Relaxed structures: WRu4Ir

A uniaxial stress strained WRu4Ir along [100]. Positive strain is tensile. Indices refer to the conventional cell of the ordered crystal (Amm2). The atoms and the rest of the lattice relaxed, so that the only stress is the imposed one.

WRu4Ir (Amm2), relaxed in PBEsol (VASP):
{"group": "Amm2", "cell": {"a": 4.31, "b": 2.724, "c": 14.131}, "sites": [["Ir", "2b", 0.5, 0, 0.8899], ["Ru", "2a", 0, 0, 0.4424], ["Ru", "2a", 0, 0, 0.7771], ["Ru", "2b", 0.5, 0, 0.2221], ["Ru", "2b", 0.5, 0, 0.5557], ["W", "2a", 0, 0, 0.1128]]}

WRu4Ir (Amm2), relaxed in revTPSS (VASP):
{"group": "Amm2", "cell": {"a": 4.305, "b": 2.721, "c": 14.111}, "sites": [["Ir", "2b", 0.5, 0, 0.11], ["Ru", "2a", 0, 0, 0.2233], ["Ru", "2a", 0, 0, 0.5573], ["Ru", "2b", 0.5, 0, 0.4441], ["Ru", "2b", 0.5, 0, 0.7782], ["W", "2a", 0, 0, 0.8871]]}

WRu4Ir (Amm2), -1.2% uniaxial strain along [100], relaxed in PBEsol (VASP):
{"group": "Amm2", "cell": {"a": 4.258, "b": 2.734, "c": 14.174}, "sites": [["Ir", "2b", 0.5, 0, 0.8898], ["Ru", "2a", 0, 0, 0.4425], ["Ru", "2a", 0, 0, 0.7771], ["Ru", "2b", 0.5, 0, 0.2221], ["Ru", "2b", 0.5, 0, 0.5557], ["W", "2a", 0, 0, 0.1129]]}

WRu4Ir (Amm2), -1.2% uniaxial strain along [100], relaxed in revTPSS (VASP):
{"group": "Amm2", "cell": {"a": 4.254, "b": 2.73, "c": 14.152}, "sites": [["Ir", "2b", 0.5, 0, 0.8898], ["Ru", "2a", 0, 0, 0.4427], ["Ru", "2a", 0, 0, 0.7767], ["Ru", "2b", 0.5, 0, 0.2218], ["Ru", "2b", 0.5, 0, 0.556], ["W", "2a", 0, 0, 0.1129]]}

WRu4Ir (Amm2), -2.4% uniaxial strain along [100], relaxed in PBEsol (VASP):
{"group": "Amm2", "cell": {"a": 4.206, "b": 2.744, "c": 14.218}, "sites": [["Ir", "2b", 0.5, 0, 0.1103], ["Ru", "2a", 0, 0, 0.223], ["Ru", "2a", 0, 0, 0.5575], ["Ru", "2b", 0.5, 0, 0.4442], ["Ru", "2b", 0.5, 0, 0.7779], ["W", "2a", 0, 0, 0.8872]]}

WRu4Ir (Amm2), -2.4% uniaxial strain along [100], relaxed in revTPSS (VASP):
{"group": "Amm2", "cell": {"a": 4.202, "b": 2.741, "c": 14.196}, "sites": [["Ir", "2b", 0.5, 0, 0.1103], ["Ru", "2a", 0, 0, 0.2233], ["Ru", "2a", 0, 0, 0.5572], ["Ru", "2b", 0.5, 0, 0.4439], ["Ru", "2b", 0.5, 0, 0.7782], ["W", "2a", 0, 0, 0.8871]]}

WRu4Ir (Amm2), -3.6% uniaxial strain along [100], relaxed in PBEsol (VASP):
{"group": "Amm2", "cell": {"a": 4.155, "b": 2.757, "c": 14.265}, "sites": [["Ir", "2b", 0.5, 0, 0.1104], ["Ru", "2a", 0, 0, 0.2231], ["Ru", "2a", 0, 0, 0.5574], ["Ru", "2b", 0.5, 0, 0.444], ["Ru", "2b", 0.5, 0, 0.7778], ["W", "2a", 0, 0, 0.8872]]}

WRu4Ir (Amm2), -3.6% uniaxial strain along [100], relaxed in revTPSS (VASP):
{"group": "Amm2", "cell": {"a": 4.151, "b": 2.753, "c": 14.243}, "sites": [["Ir", "2b", 0.5, 0, 0.1104], ["Ru", "2a", 0, 0, 0.2235], ["Ru", "2a", 0, 0, 0.5572], ["Ru", "2b", 0.5, 0, 0.4437], ["Ru", "2b", 0.5, 0, 0.7781], ["W", "2a", 0, 0, 0.8872]]}

WRu4Ir (Amm2), -3.6% uniaxial strain along [100], other dimensions held, relaxed in PBEsol (VASP):
{"group": "Amm2", "cell": {"a": 4.155, "b": 2.724, "c": 14.131}, "sites": [["Ir", "2b", 0.5, 0, 0.1104], ["Ru", "2a", 0, 0, 0.2229], ["Ru", "2a", 0, 0, 0.5574], ["Ru", "2b", 0.5, 0, 0.4442], ["Ru", "2b", 0.5, 0, 0.7778], ["W", "2a", 0, 0, 0.8873]]}

WRu4Ir (Amm2), -3.6% uniaxial strain along [100], other dimensions held, relaxed in revTPSS (VASP):
{"group": "Amm2", "cell": {"a": 4.151, "b": 2.721, "c": 14.111}, "sites": [["Ir", "2b", 0.5, 0, 0.1104], ["Ru", "2a", 0, 0, 0.2232], ["Ru", "2a", 0, 0, 0.5571], ["Ru", "2b", 0.5, 0, 0.4439], ["Ru", "2b", 0.5, 0, 0.7781], ["W", "2a", 0, 0, 0.8872]]}
